Relaxed structures: Ga4Se3S

In Ga4Se3S, one Ga atom in 16 (site 3 of 4) was replaced by Si or Zn. All runs used one cell of 32 atoms, in which the atoms and the lattice relaxed.

Si substituting for Ga (site 3 of 4) in Ga4Se3S (P3m1), 1 in 16, spin-polarized, relaxed in PBE+D3(BJ) (GPAW):
{"group": "P3m1", "cell": {"a": 7.495, "c": 15.638}, "sites": [["Ga", "1a", 0, 0, 0.4285], ["Ga", "1c", "2/3", "1/3", 0.0729], ["Ga", "1c", "2/3", "1/3", 0.9159], ["Ga", "3d", 0.0071, 0.5035, 0.4238], ["Ga", "3d", 0.0129, 0.5065, 0.5802], ["Ga", "3d", 0.1667, 0.3334, 0.0728], ["Ga", "3d", 0.1668, 0.3337, 0.9155], ["S", "1a", 0, 0, 0.8498], ["S", "3d", 0.5003, 0.0006, 0.8493], ["Se", "1a", 0, 0, 0.1495], ["Se", "1b", "1/3", "2/3", 0.3423], ["Se", "1b", "1/3", "2/3", 0.6645], ["Se", "3d", 0.0001, 0.5, 0.1496], ["Se", "3d", 0.3257, 0.1629, 0.6547], ["Se", "3d", 0.3313, 0.1656, 0.3507], ["Si", "1a", 0, 0, 0.5866]]}

Zn substituting for Ga (site 3 of 4) in Ga4Se3S (P3m1), 1 in 16, spin-polarized, relaxed in PBE+D3(BJ) (GPAW):
{"group": "P3m1", "cell": {"a": 7.515, "c": 15.368}, "sites": [["Ga", "1a", 0, 0, 0.4288], ["Ga", "1c", "2/3", "1/3", 0.0739], ["Ga", "1c", "2/3", "1/3", 0.9139], ["Ga", "3d", 0.167, 0.3339, 0.9144], ["Ga", "3d", 0.167, 0.3339, 0.0743], ["Ga", "3d", 0.502, 0.0039, 0.4232], ["Ga", "3d", 0.5032, 0.0064, 0.5832], ["S", "1a", 0, 0, 0.8487], ["S", "3d", 0.0002, 0.5001, 0.8479], ["Se", "1a", 0, 0, 0.1509], ["Se", "1b", "1/3", "2/3", 0.3484], ["Se", "1b", "1/3", "2/3", 0.6548], ["Se", "3d", 0.3313, 0.1657, 0.3456], ["Se", "3d", 0.3334, 0.1667, 0.6581], ["Se", "3d", 0.5002, 0.0004, 0.1515], ["Zn", "1a", 0, 0, 0.586]]}
